Relaxed structures: CuZn

The amount of Fe in CuZn was varied, by putting it in place of one Cu atom in cells of 32, 16 and 8 atoms. In each cell the atoms and the lattice relaxed.

Fe substituting for Cu in CuZn (Pm-3m), 6.25% Fe, spin-polarized, relaxed in PBEsol (Quantum ESPRESSO):
{"group": "Fm-3m", "cell": {"a": 11.609}, "sites": [["Cu", "4b", 0, 0, 0.5], ["Cu", "8c", 0.25, 0.25, 0.25], ["Cu", "24d", 0, 0.25, 0.25], ["Cu", "24e", 0, 0, 0.2486], ["Fe", "4a", 0, 0, 0], ["Zn", "32f", 0.1245, 0.1245, 0.1245], ["Zn", "32f", 0.1249, 0.1249, 0.3751]]}

Fe substituting for Cu in CuZn (Pm-3m), 12.5% Fe, spin-polarized, relaxed in PBEsol (Quantum ESPRESSO):
{"group": "Pm-3m", "cell": {"a": 5.8}, "sites": [["Cu", "1b", 0.5, 0.5, 0.5], ["Cu", "3c", 0, 0.5, 0.5], ["Cu", "3d", 0, 0, 0.5], ["Fe", "1a", 0, 0, 0], ["Zn", "8g", 0.249, 0.249, 0.249]]}

Fe substituting for Cu in CuZn (Pm-3m), 25% Fe, spin-polarized, relaxed in PBEsol (Quantum ESPRESSO):
{"group": "Im-3m", "cell": {"a": 5.779}, "sites": [["Cu", "6b", 0, 0, 0.5], ["Fe", "2a", 0, 0, 0], ["Zn", "8c", 0.25, 0.25, 0.25]]}
